Relaxed structures: Tl2Pb2CuO6

Hydrostatic pressure was applied to Tl2Pb2CuO6. The atoms and the lattice relaxed at each pressure.

Tl2Pb2CuO6 (I4/mmm), at 2.5 GPa, relaxed in PBE:
{"group": "I4/mmm", "cell": {"a": 3.8, "c": 23.008}, "sites": [["Cu", "2b", 0, 0, 0.5], ["O", "4c", 0, 0.5, 0], ["O", "4e", 0, 0, 0.2107], ["O", "4e", 0, 0, 0.389], ["Pb", "4e", 0, 0, 0.0778], ["Tl", "4e", 0, 0, 0.3009]]}

Tl2Pb2CuO6 (I4/mmm), at 5 GPa, relaxed in PBE:
{"group": "I4/mmm", "cell": {"a": 3.773, "c": 22.762}, "sites": [["Cu", "2b", 0, 0, 0.5], ["O", "4c", 0, 0.5, 0], ["O", "4e", 0, 0, 0.21], ["O", "4e", 0, 0, 0.39], ["Pb", "4e", 0, 0, 0.0782], ["Tl", "4e", 0, 0, 0.3011]]}

Tl2Pb2CuO6 (I4/mmm), at 7.5 GPa, relaxed in PBE:
{"group": "I4/mmm", "cell": {"a": 3.747, "c": 22.554}, "sites": [["Cu", "2b", 0, 0, 0.5], ["O", "4c", 0, 0.5, 0], ["O", "4e", 0, 0, 0.2093], ["O", "4e", 0, 0, 0.391], ["Pb", "4e", 0, 0, 0.0787], ["Tl", "4e", 0, 0, 0.3014]]}
